Tetragonal NaAgCrO4 from first principles

NaAgCrO4 was derived from LiAgMoO4 (I-4) by replacing Mo by Cr, then replacing Li by Na.

How was it computed?
HSE06: hybrid DFT (VASP), gave the structure
r2SCAN: meta-GGA DFT (VASP), relaxed for itself
PET-MAD-S 1.6: machine-learned potential, relaxed for itself
SCAN0: hybrid DFT (VASP), at the HSE06 geometry

Computing times, on virtual CPUs of a shared AMD EPYC server
Method | k-points | One run
HSE06 (VASP) | 3×3×3 | not given
r2SCAN (VASP) | 7×7×7 | not given
SCAN0 (VASP) | 3×3×3 | not given
PET-MAD-S 1.6 | n/a | under 1 s on 1 CPU
PBEsol+DMFT (w2dynamics) | 8×8×8 | 15 min on 8 CPUs
One run is the wall time to compute the 7-atom cell from scratch, at fixed geometry with those k-points, plus any analysis of its bands, orbitals and charges, which differs between methods. Semilocal runs correct the energies, forces and stresses of HSE06 (VASP) and SCAN0 (VASP) for a coarse k-mesh, and a single run's time leaves them out. DMFT's k-points and times are for primitive cells, which can have fewer atoms, and one run covers its bands and all the iterations of its loop.

The SCAN0 k-mesh misses a band edge, which was reached by a step of 0.19 eV along the r2SCAN bands. The properties listed below are for a state with no moment on Cr. SCAN0 is a global hybrid on the meta-GGA SCAN. SCAN0 typically makes a semiconductor's gap 0.7 eV too wide. The HSE06 k-mesh is coarse, which can put its gap about 0.05 eV off.

What does the calculation predict?
Property | Method and value
Band gap (eV) | HSE06 gives 3.14, r2SCAN gives 1.54, SCAN0 gives 3.99
Formation energy (eV/atom) | HSE06 gives −1.340, r2SCAN gives −1.529
Volume per atom (Å³) | HSE06 gives 17.81, r2SCAN gives 17.18, PET-MAD-S 1.6 gives 17.17
Bulk modulus (GPa) | PET-MAD-S 1.6 gives 37
Harmonic-mean electron mass (m_e) | HSE06 gives 1.395, r2SCAN gives 1.348

In HSE06 the gap is indirect. mBJ in the program VASP has no result, as it failed a test of convergence. Dynamical mean-field theory (PBEsol+DMFT in w2dynamics; U = 5.7 eV and J = 0.7 eV on Cr d; a static U of 8 eV on O p) describes the paramagnet at 600 K. Such results depend on U and J, and a gap is typically 0.6 eV off. The paramagnet is an insulator, whose states are 3% Cr d just below the gap and 54% just above. It has a gap of about 1.1 eV and no large unscreened d moment.

What is known of its stability?
At 0 K, PET-MAD-S 1.6 finds no imaginary vibration in a supercell of 56 atoms.

Where are the atoms?
The crystal is tetragonal (I-4). Its primitive cell in fractional coordinates:
a, b, c = 5.689, 5.689, 5.689 Å; α, β, γ = 122.58°, 122.58°, 85.59°
Na 0 0 0
O 0.9654 0.4629 0.1537
O 0.5371 0.6908 0.5025
O 0.3092 0.8118 0.8463
O 0.1882 0.0346 0.4975
Cr 0.25 0.75 0.5
Ag 0.5 0.5 0

Na has 4 O at 2.32 Å; Cr has 4 O at 1.64 Å; Ag has 4 O at 2.33 Å.